Crystal record: Pb2Mg2STe2Se (Amm2)

Pb2Mg2STe2Se was built from Cd2Zn2SSe3 (Amm2; itself made from CdZnSe2 by substitution) by replacing Zn by Mg, then replacing 66.7% of the Se by Te in an ordered pattern, then replacing Cd by Pb.

How was it computed?
The geometry is from r2SCAN (our DFT code, 500 eV cutoff) under symmetry constraints. Values from the hybrid HSE06 (our DFT code) follow a separate relaxation.

Computing times, on virtual CPUs of a shared Intel Xeon server
Method | k-points | One run
r2SCAN (our DFT code) | 6×3×3 | 2 min on 1 CPU
r2SCAN (VASP) | 6×3×3 | not given
rSCAN (VASP) | 6×3×3 | not given
MS0 (VASP) | 6×3×3 | not given
HSE06 (our DFT code) | 4×2×2 | 2.4 min on 1 CPU
Hartree-Fock+SOC (our DFT code) | 4×2×2 | 8.7 min on 8 CPUs
One run is the wall time to compute the 8-atom cell from scratch, at fixed geometry with those k-points, plus any analysis of its bands, orbitals and charges, which differs between methods. Semilocal runs correct the energies, forces and stresses of HSE06 (our DFT code) and Hartree-Fock+SOC (our DFT code) for a coarse k-mesh, and a single run's time leaves them out.

An atom moved by 0.9 Å as the cell relaxed, so its bonds may not be those that it was built with. The cell's proportions changed by 68% as it relaxed. A machine-learned potential finds that this structure, once disturbed, distorts and gains at least 9 meV per atom. Spin-orbit coupling is left out of the properties listed below, though the crystal holds Pb and Te. The formation energy's elemental references include the S8 molecule. The HSE06 k-mesh is coarse, which can put its gap about 0.05 eV off.

Where are the atoms?
The crystal is orthorhombic (Amm2). Its primitive cell in POSCAR format:
Pb2Mg2STe2Se
1.0
4.2125 0 0
0 5.7922 4.8366
0 -5.7922 4.8366
S Mg Se Te Pb
1 2 1 2 2
Direct
0 0.4161 0.4161
0.5 0.9491 0.9491
0.5 0.5585 0.5585
0 0.7874 0.7874
0.5 0.2954 0.8551
0.5 0.8551 0.2954
0 0.5465 0.092
0 0.092 0.5465

What is known of its stability?
At 0 K, r2SCAN finds it unstable, with imaginary vibration at the zone centre (down to 43i cm⁻¹).

What does the calculation predict?
Property | Method and value
Band gap (eV) | r2SCAN gives 0.24, HSE06 gives 0.33
Formation energy (eV/atom) | r2SCAN gives −0.850, HSE06 gives −0.796
Volume per atom (Å³) | r2SCAN gives 29.50, HSE06 gives 29.35
Harmonic-mean electron mass (m_e) | HSE06 gives 0.166

Hartree-Fock typically makes a semiconductor's gap 5.9 eV too wide. Hartree-Fock+SOC in our DFT code disagrees on the band gap, giving 5.51 eV. Local-orbital LDA in the program CP2K has no result, as its relaxation didn't settle in 14 steps.